Computed properties of InGa3BNP4 (Cm)

This crystal was derived from Ga4BNP4 (Cm; itself made from GaP by substitution) by replacing 25% of the Ga by In in an ordered pattern.

Structure relaxed by HSE06 in our DFT code. Relaxed separately: r2SCAN (our DFT code) and the machine-learned potential PET-OMAD-S.

Computing times, on virtual CPUs of a shared Intel Xeon server
Method | k-points | One run
HSE06 (our DFT code) | 9×9×9 | 88 s on 16 CPUs
r2SCAN (our DFT code) | 9×9×9 | 3.7 min on 2 CPUs
HISS (our DFT code) | 5×5×5 | 2.1 min on 2 CPUs
PET-OMAD-S | n/a | under 1 s on 1 CPU
One run is the wall time to compute the 10-atom cell from scratch, at fixed geometry with those k-points, plus any analysis of its bands, orbitals and charges, which differs between methods.

The formation energy's elemental references include orthorhombic P.

The crystal is monoclinic (Cm). Its primitive cell in POSCAR format:
InGa3BNP4
1.0
0 -3.648 0
-5.9996 1.824 0.0237
-1.6046 1.824 -7.9277
B N P In Ga
1 1 4 1 3
Direct
0.1633 0.5406 0.786
0.0221 0.3047 0.7395
0.2157 0.8337 0.5977
0.4055 0.452 0.359
0.6011 0.0446 0.1576
0.7582 0.6084 0.9079
0.9849 0.0116 0.9582
0.4302 0.2297 0.6307
0.6166 0.8105 0.4227
0.8025 0.4142 0.1907

At 0 K, PET-OMAD-S finds no imaginary vibration in a supercell of 40 atoms. Its HSE06 energy of mixing from Ga4BNP4 and In4BNP4 in the Cm structure is +16 meV/atom.

Property | Method and value
Band gap (eV) | HSE06 gives 0.85, r2SCAN gives 0.43
Formation energy (eV/atom) | HSE06 gives −0.249, r2SCAN gives −0.287, PET-OMAD-S gives −0.225
Volume per atom (Å³) | HSE06 gives 17.36, r2SCAN gives 17.39, PET-OMAD-S gives 17.12
Bulk modulus (GPa) | PET-OMAD-S gives 95

In HSE06 the gap is indirect. Local-orbital LDA in the program CP2K disagrees on the band gap, giving 0.10 eV. PBEsol in our DFT code disagrees on the band gap, giving 0.10 eV.